Relaxed structures: Cr3O4

In Cr3O4 at 8 GPa, every Cr atom was replaced by V, Mn, Co or Ni. Each began in the structure of Cr3O4, and the atoms and the lattice relaxed at 8 GPa within its symmetry.

Co3O4 (Fd-3m), at 8 GPa, spin-polarized, relaxed in PBEsol (Quantum ESPRESSO):
{"group": "Fd-3m", "origin": 2, "cell": {"a": 7.9}, "sites": [["Co", "8a", 0.125, 0.125, 0.125], ["Co", "16d", 0, 0, 0.5], ["O", "32e", 0.0119, 0.0119, 0.7381]]}

Ni3O4 (Fd-3m), at 8 GPa, spin-polarized, relaxed in PBEsol (Quantum ESPRESSO):
{"group": "Fd-3m", "origin": 2, "cell": {"a": 7.943}, "sites": [["Ni", "8a", 0.125, 0.125, 0.125], ["Ni", "16d", 0, 0, 0.5], ["O", "32e", 0.01, 0.01, 0.74]]}
